Tetragonal Tl6CoO4 from first principles

The starting structure is that of Li6ZnO4 (P42/nmc), with Zn replaced by Co, and Li replaced by Tl.

Method
VASP relaxed the atoms and the lattice in PBE+U, with PBE PAW potentials (O, Co, Tl_d), a 520 eV cutoff, Gaussian smearing of 0.05 eV, U = 3.32 eV on Co d and 3×3×3 k-points along the computed cell's own vectors. r2SCAN was run once at that geometry, with no U, from the same starting spins. The spins are collinear and spin–orbit coupling is left out, so no moment has an orbital part. An atom's moment is the part within a sphere round it, so the atoms' moments needn't add up to the cell's. In a test, such moments on V to Ni lay typically 0.2 to 0.4 μB from measured ordered moments. In a test, a search of spin orders like the one below ended with antiparallel spins for three in four known antiferromagnets, and with parallel ones for seven in eight ferromagnets.

Computing times, on virtual CPUs of a shared Intel Xeon server
Method | k-points | Work | Runs | Total CPU time
PBE+U (VASP) | 3×3×3 | 1 cell of 22 atoms, relaxed | 4 | 2.2 h
r2SCAN (VASP) | 3×3×3 | 1 cell of 22 atoms, fixed geometry | 1 | 61 min
A total includes any relaxation, mostly from another method's geometry, and further runs for band edges, spin states, other properties or references, whose cells and meshes can differ.

A machine-learned potential finds that the relaxed structure, once disturbed, distorts and gains about 95 meV per atom or more. The atoms moved far, or the cell changed much in shape, as it relaxed. So its bonds may not be those of the starting structure. The PBE+U formation energy is against the pure elements, each relaxed by the same method but with no U on Co. It includes the fitted corrections of Wang et al. (2021) that the Materials Project uses: −0.687 eV for each O and −1.638 eV for each Co. In a test on known compounds, such values lay typically 0.05 eV per atom from measured enthalpies, and over 0.18 in one case of ten. It doesn't show whether the crystal is stable against other compounds.

Structure
The crystal is tetragonal (P42/nmc). Its 22-atom cell in fractional coordinates:
a, b, c = 8.115, 8.115, 9.09 Å; α, β, γ = 90°, 90°, 90°
O 0.7658 0 0.4195
O 0.5 0.2658 0.9195
O 0.2658 0.5 0.0805
O 0 0.2342 0.5805
O 0 0.7658 0.5805
O 0.5 0.7342 0.9195
O 0.2342 0 0.4195
O 0.7342 0.5 0.0805
Co 0.5 0.5 0
Co 0 0 0.5
Tl 0 0.5 0.2359
Tl 0.5 0 0.2641
Tl 0.2744 0.7256 0.5
Tl 0.2256 0.2256 0
Tl 0.7744 0.7744 0
Tl 0.7256 0.2744 0.5
Tl 0.2256 0.7744 0
Tl 0.2744 0.2744 0.5
Tl 0.7256 0.7256 0.5
Tl 0.5 0 0.7641
Tl 0 0.5 0.7359
Tl 0.7744 0.2256 0

Spin moments in μB, in the same order of atoms:
PBE+U: 0.04 0.04 0.04 0.04 0.04 0.04 0.04 0.04 2.64 2.64 0.01 0.01 0.00 0.00 0.00 0.00 0.00 0.00 0.00 0.01 0.01 0.00
r2SCAN: 0.07 0.07 0.07 0.07 0.07 0.07 0.07 0.07 2.59 2.59 0.01 0.01 0.00 0.00 0.00 0.00 0.00 0.00 0.00 0.01 0.01 0.00

Results
Property | Method and value
Net spin moment of the 22-atom cell | PBE+U gives 6.00 μB, r2SCAN gives 6.10 μB
Formation energy | PBE+U gives −0.747 eV/atom
Volume | PBE+U gives 27.21 Å³ per atom

In PBE+U the state given has parallel spins, and a gap at the computed k-points. Its spins started with sizes of 4 μB on Co. The crystal was first relaxed from a start with parallel spins, and one other pattern of signs was then tried at that geometry. The first state is the one given. The other had antiparallel spins that cancel, and lay within 1 meV per atom of Co of it, above or below. So small a difference leaves the true order open. The relaxation kept the symmetry of the atoms and their starting spins. Any distortions of under 0.02 Å were then averaged out.